Relaxed structures: InAl3PSb3

In InAl3PSb3, every P atom was replaced by N or As. Each began in the structure of InAl3PSb3, and the atoms and the lattice relaxed within its symmetry.

InAl3PSb3 (R3m), relaxed in MS0 (VASP):
{"group": "R3m", "cell": {"a": 4.336, "c": 42.28}, "sites": [["Al", "3a", 0, 0, 0.2535], ["Al", "3a", 0, 0, 0.5018], ["Al", "3a", 0, 0, 0.75], ["In", "3a", 0, 0, 0.995], ["P", "3a", 0, 0, 0.3094], ["Sb", "3a", 0, 0, 0.0618], ["Sb", "3a", 0, 0, 0.5651], ["Sb", "3a", 0, 0, 0.8134]]}

InAl3PSb3 (R3m), relaxed in r2SCAN+rVV10 (our DFT code):
{"group": "R3m", "cell": {"a": 4.308, "c": 42.083}, "sites": [["Al", "3a", 0, 0, 0.2499], ["Al", "3a", 0, 0, 0.4982], ["Al", "3a", 0, 0, 0.7466], ["In", "3a", 0, 0, 0.0051], ["P", "3a", 0, 0, 0.6905], ["Sb", "3a", 0, 0, 0.1866], ["Sb", "3a", 0, 0, 0.435], ["Sb", "3a", 0, 0, 0.938]]}

InAl3PSb3 (R3m), relaxed in B3PW91 (VASP):
{"group": "R3m", "cell": {"a": 4.324, "c": 42.289}, "sites": [["Al", "3a", 0, 0, 0.2498], ["Al", "3a", 0, 0, 0.4982], ["Al", "3a", 0, 0, 0.7466], ["In", "3a", 0, 0, 0.0051], ["P", "3a", 0, 0, 0.6906], ["Sb", "3a", 0, 0, 0.1866], ["Sb", "3a", 0, 0, 0.435], ["Sb", "3a", 0, 0, 0.938]]}

InAl3NSb3 (R3m), relaxed in MS0 (VASP):
{"group": "R3m", "cell": {"a": 4.201, "c": 40.72}, "sites": [["Al", "3a", 0, 0, 0.2627], ["Al", "3a", 0, 0, 0.5044], ["Al", "3a", 0, 0, 0.7476], ["In", "3a", 0, 0, 0.9874], ["N", "3a", 0, 0, 0.3082], ["Sb", "3a", 0, 0, 0.0569], ["Sb", "3a", 0, 0, 0.5696], ["Sb", "3a", 0, 0, 0.8132]]}

InAl3NSb3 (R3m), relaxed in r2SCAN+rVV10 (our DFT code):
{"group": "R3m", "cell": {"a": 4.161, "c": 40.641}, "sites": [["Al", "3a", 0, 0, 0.2523], ["Al", "3a", 0, 0, 0.4955], ["Al", "3a", 0, 0, 0.7373], ["In", "3a", 0, 0, 0.0125], ["N", "3a", 0, 0, 0.6917], ["Sb", "3a", 0, 0, 0.187], ["Sb", "3a", 0, 0, 0.4306], ["Sb", "3a", 0, 0, 0.9431]]}

InAl3NSb3 (R3m), relaxed in HSE06 (our DFT code):
{"group": "R3m", "cell": {"a": 4.17, "c": 40.633}, "sites": [["Al", "3a", 0, 0, 0.2522], ["Al", "3a", 0, 0, 0.4956], ["Al", "3a", 0, 0, 0.7375], ["In", "3a", 0, 0, 0.0125], ["N", "3a", 0, 0, 0.6919], ["Sb", "3a", 0, 0, 0.1869], ["Sb", "3a", 0, 0, 0.4305], ["Sb", "3a", 0, 0, 0.943]]}

InAl3NSb3 (R3m), relaxed in LDA (CP2K):
{"group": "R3m", "cell": {"a": 4.119, "c": 40.348}, "sites": [["Al", "3a", 0, 0, 0.2627], ["Al", "3a", 0, 0, 0.5045], ["Al", "3a", 0, 0, 0.7477], ["In", "3a", 0, 0, 0.9875], ["N", "3a", 0, 0, 0.3084], ["Sb", "3a", 0, 0, 0.0569], ["Sb", "3a", 0, 0, 0.5693], ["Sb", "3a", 0, 0, 0.813]]}

InAl3AsSb3 (R3m), relaxed in MS0 (VASP):
{"group": "R3m", "cell": {"a": 4.369, "c": 42.669}, "sites": [["Al", "3a", 0, 0, 0.2495], ["Al", "3a", 0, 0, 0.4989], ["Al", "3a", 0, 0, 0.7482], ["As", "3a", 0, 0, 0.6905], ["In", "3a", 0, 0, 0.0032], ["Sb", "3a", 0, 0, 0.1866], ["Sb", "3a", 0, 0, 0.436], ["Sb", "3a", 0, 0, 0.9371]]}

InAl3AsSb3 (R3m), relaxed in r2SCAN+rVV10 (our DFT code):
{"group": "R3m", "cell": {"a": 4.342, "c": 42.441}, "sites": [["Al", "3a", 0, 0, 0.2494], ["Al", "3a", 0, 0, 0.4988], ["Al", "3a", 0, 0, 0.7483], ["As", "3a", 0, 0, 0.6906], ["In", "3a", 0, 0, 0.0034], ["Sb", "3a", 0, 0, 0.1866], ["Sb", "3a", 0, 0, 0.436], ["Sb", "3a", 0, 0, 0.9369]]}

InAl3AsSb3 (R3m), relaxed in HSE06 (our DFT code):
{"group": "R3m", "cell": {"a": 4.353, "c": 42.548}, "sites": [["Al", "3a", 0, 0, 0.2493], ["Al", "3a", 0, 0, 0.4988], ["Al", "3a", 0, 0, 0.7484], ["As", "3a", 0, 0, 0.6906], ["In", "3a", 0, 0, 0.0034], ["Sb", "3a", 0, 0, 0.1865], ["Sb", "3a", 0, 0, 0.4361], ["Sb", "3a", 0, 0, 0.9369]]}

InAl3AsSb3 (R3m), relaxed in B3PW91 (VASP):
{"group": "R3m", "cell": {"a": 4.36, "c": 42.668}, "sites": [["Al", "3a", 0, 0, 0.2517], ["Al", "3a", 0, 0, 0.5012], ["Al", "3a", 0, 0, 0.7507], ["As", "3a", 0, 0, 0.3094], ["In", "3a", 0, 0, 0.9966], ["Sb", "3a", 0, 0, 0.0631], ["Sb", "3a", 0, 0, 0.5639], ["Sb", "3a", 0, 0, 0.8134]]}

InAl3AsSb3 (R3m), held on the lattice of InAl3PSb3, relaxed in MS0 (VASP):
{"group": "R3m", "cell": {"a": 4.337, "c": 42.27}, "sites": [["Al", "3a", 0, 0, 0.2496], ["Al", "3a", 0, 0, 0.4988], ["Al", "3a", 0, 0, 0.7482], ["As", "3a", 0, 0, 0.6904], ["In", "3a", 0, 0, 0.0035], ["Sb", "3a", 0, 0, 0.1866], ["Sb", "3a", 0, 0, 0.4359], ["Sb", "3a", 0, 0, 0.9372]]}

InAl3AsSb3 (R3m), held on the lattice of InAl3PSb3, relaxed in r2SCAN+rVV10 (our DFT code):
{"group": "R3m", "cell": {"a": 4.309, "c": 42.07}, "sites": [["Al", "3a", 0, 0, 0.2494], ["Al", "3a", 0, 0, 0.4988], ["Al", "3a", 0, 0, 0.7483], ["As", "3a", 0, 0, 0.6905], ["In", "3a", 0, 0, 0.0034], ["Sb", "3a", 0, 0, 0.1866], ["Sb", "3a", 0, 0, 0.436], ["Sb", "3a", 0, 0, 0.9369]]}

InAl3AsSb3 (R3m), held on the lattice of InAl3PSb3, relaxed in HSE06 (our DFT code):
{"group": "R3m", "cell": {"a": 4.317, "c": 42.16}, "sites": [["Al", "3a", 0, 0, 0.2493], ["Al", "3a", 0, 0, 0.4988], ["Al", "3a", 0, 0, 0.7484], ["As", "3a", 0, 0, 0.6905], ["In", "3a", 0, 0, 0.0034], ["Sb", "3a", 0, 0, 0.1865], ["Sb", "3a", 0, 0, 0.4361], ["Sb", "3a", 0, 0, 0.9369]]}

InAl3AsSb3 (R3m), held on the lattice of InAl3PSb3, relaxed in LDA (CP2K):
{"group": "R3m", "cell": {"a": 4.27, "c": 41.679}, "sites": [["Al", "3a", 0, 0, 0.2494], ["Al", "3a", 0, 0, 0.4989], ["Al", "3a", 0, 0, 0.7485], ["As", "3a", 0, 0, 0.6905], ["In", "3a", 0, 0, 0.0033], ["Sb", "3a", 0, 0, 0.1866], ["Sb", "3a", 0, 0, 0.4361], ["Sb", "3a", 0, 0, 0.9368]]}
